Triclinic Ag2CdSnS2Se2 from first principles

Ag2CdSnS2Se2 was modelled from Ag2CdSnS2Se2 (Fmm2) by rearranging the Ag and Sn atoms into a pattern of space group P1.

r2SCAN: meta-GGA DFT (VASP), gave the structure
HSE06: hybrid DFT (VASP), at the r2SCAN geometry
PBEsol: plane-wave DFT (VASP), relaxed for itself

Computing times, on virtual CPUs of a shared Intel Xeon server
Method | k-points | One run
r2SCAN (VASP) | 4×4×4 | 4.3 min on 8 CPUs
PBEsol (VASP) | 4×4×4 | 3 min on 6 CPUs
TASK (VASP) | 4×4×4 | 38 min on 4 CPUs
HSE06 (VASP) | 3×3×2 | 23 min on 16 CPUs
One run is the wall time to compute the 16-atom cell from scratch, at fixed geometry with those k-points, plus any analysis of its bands, orbitals and charges, which differs between methods.

An atom moved by 1.0 Å as the cell relaxed, so its bonds may not be those that it was built with. The formation energy's elemental references include the S8 molecule.

Property | r2SCAN | HSE06 | PBEsol
Band gap (eV) | 0.14 | 0.59 | n/a
Formation energy (eV/atom) | −0.345 | n/a | −0.238
Volume per atom (Å³) | 26.54 | n/a | 25.27

The r2SCAN gap is so narrow that the bands may be crossed or inverted.

At 0 K, the machine-learned potential PET-MAD-S 1.6 finds no imaginary vibration at the zone centre. In r2SCAN another ordering, of space group Fmm2, lies 83 meV/atom lower.

The crystal is triclinic (P1). Its primitive cell in extended XYZ format, in Å:
16
Lattice="0.001 -4.2457 -5.6462 -0.0721 -4.2093 5.6251 -8.9139 -0.0701 0.0562" pbc="T T T"
S -6.941 -4.04 4.66
S -1.922 -4.101 -1.177
S -2.478 -4.292 4.306
S -6.774 -4.371 -1.416
Se -4.331 -2.565 1.494
Se -8.845 -6.221 1.576
Se -4.141 -6.403 1.599
Se -0.086 -1.967 1.604
Ag -6.263 -2.145 -0.336
Ag -2.073 -6.442 -0.016
Ag -6.402 -6.188 0.399
Ag -5.39 -4.776 3.02
Sn -2.256 -1.986 0.121
Sn -8.867 -4.057 -2.587
Cd -5.062 -4.421 -3.363
Cd -0.131 -4.184 3.37